Relaxed structures: NiSi2

In NiSi2, every Ni atom was replaced by Rh, Ir or Pt. Each began in the structure of NiSi2, and the atoms and the lattice relaxed within its symmetry.

NiSi2 (Fm-3m), relaxed in vdW-DF2 (VASP):
{"group": "Fm-3m", "cell": {"a": 5.589}, "sites": [["Ni", "4a", 0, 0, 0], ["Si", "8c", 0.25, 0.25, 0.25]]}

NiSi2 (Fm-3m), relaxed in LDA (ABINIT):
{"group": "Fm-3m", "cell": {"a": 5.347}, "sites": [["Ni", "4a", 0, 0, 0], ["Si", "8c", 0.25, 0.25, 0.25]]}

NiSi2 (Fm-3m), relaxed in revTPSS (VASP):
{"group": "Fm-3m", "cell": {"a": 5.374}, "sites": [["Ni", "4a", 0, 0, 0], ["Si", "8c", 0.25, 0.25, 0.25]]}

RhSi2 (Fm-3m), relaxed in vdW-DF2 (VASP):
{"group": "Fm-3m", "cell": {"a": 5.842}, "sites": [["Rh", "4a", 0, 0, 0], ["Si", "8c", 0.25, 0.25, 0.25]]}

RhSi2 (Fm-3m), relaxed in revTPSS (VASP):
{"group": "Fm-3m", "cell": {"a": 5.641}, "sites": [["Rh", "4a", 0, 0, 0], ["Si", "8c", 0.25, 0.25, 0.25]]}

RhSi2 (Fm-3m), relaxed in HISS (our DFT code):
{"group": "Fm-3m", "cell": {"a": 5.59}, "sites": [["Rh", "4a", 0, 0, 0], ["Si", "8c", 0.25, 0.25, 0.25]]}

IrSi2 (Fm-3m), relaxed in vdW-DF2 (VASP):
{"group": "Fm-3m", "cell": {"a": 5.872}, "sites": [["Ir", "4a", 0, 0, 0], ["Si", "8c", 0.25, 0.25, 0.25]]}

IrSi2 (Fm-3m), relaxed in LDA (ABINIT):
{"group": "Fm-3m", "cell": {"a": 5.643}, "sites": [["Ir", "4a", 0, 0, 0], ["Si", "8c", 0.25, 0.25, 0.25]]}

IrSi2 (Fm-3m), relaxed in revTPSS (VASP):
{"group": "Fm-3m", "cell": {"a": 5.67}, "sites": [["Ir", "4a", 0, 0, 0], ["Si", "8c", 0.25, 0.25, 0.25]]}

IrSi2 (Fm-3m), relaxed in HISS (our DFT code):
{"group": "Fm-3m", "cell": {"a": 5.634}, "sites": [["Ir", "4a", 0, 0, 0], ["Si", "8c", 0.25, 0.25, 0.25]]}

PtSi2 (Fm-3m), relaxed in vdW-DF2 (VASP):
{"group": "Fm-3m", "cell": {"a": 5.995}, "sites": [["Pt", "4a", 0, 0, 0], ["Si", "8c", 0.25, 0.25, 0.25]]}

PtSi2 (Fm-3m), relaxed in revTPSS (VASP):
{"group": "Fm-3m", "cell": {"a": 5.751}, "sites": [["Pt", "4a", 0, 0, 0], ["Si", "8c", 0.25, 0.25, 0.25]]}

PtSi2 (Fm-3m), relaxed in HISS (our DFT code):
{"group": "Fm-3m", "cell": {"a": 5.718}, "sites": [["Pt", "4a", 0, 0, 0], ["Si", "8c", 0.25, 0.25, 0.25]]}

PtSi2 (Fm-3m), held on the lattice of NiSi2, relaxed in r2SCAN (our DFT code):
{"group": "Fm-3m", "cell": {"a": 5.384}, "sites": [["Pt", "4a", 0, 0, 0], ["Si", "8c", 0.25, 0.25, 0.25]]}

PtSi2 (Fm-3m), held on the lattice of NiSi2, relaxed in PBEsol (our DFT code):
{"group": "Fm-3m", "cell": {"a": 5.389}, "sites": [["Pt", "4a", 0, 0, 0], ["Si", "8c", 0.25, 0.25, 0.25]]}

PtSi2 (Fm-3m), held on the lattice of NiSi2, relaxed in vdW-DF2 (VASP):
{"group": "Fm-3m", "cell": {"a": 5.588}, "sites": [["Pt", "4a", 0, 0, 0], ["Si", "8c", 0.25, 0.25, 0.25]]}

PtSi2 (Fm-3m), held on the lattice of NiSi2, relaxed in LDA (ABINIT):
{"group": "Fm-3m", "cell": {"a": 5.346}, "sites": [["Pt", "4a", 0, 0, 0], ["Si", "8c", 0.25, 0.25, 0.25]]}

PtSi2 (Fm-3m), held on the lattice of NiSi2, relaxed in revTPSS (VASP):
{"group": "Fm-3m", "cell": {"a": 5.374}, "sites": [["Pt", "4a", 0, 0, 0], ["Si", "8c", 0.25, 0.25, 0.25]]}

PtSi2 (Fm-3m), held on the lattice of NiSi2, relaxed in HSE06 (our DFT code):
{"group": "Fm-3m", "cell": {"a": 5.38}, "sites": [["Pt", "4a", 0, 0, 0], ["Si", "8c", 0.25, 0.25, 0.25]]}

PtSi2 (Fm-3m), held on the lattice of NiSi2, relaxed in HISS (our DFT code):
{"group": "Fm-3m", "cell": {"a": 5.345}, "sites": [["Pt", "4a", 0, 0, 0], ["Si", "8c", 0.25, 0.25, 0.25]]}
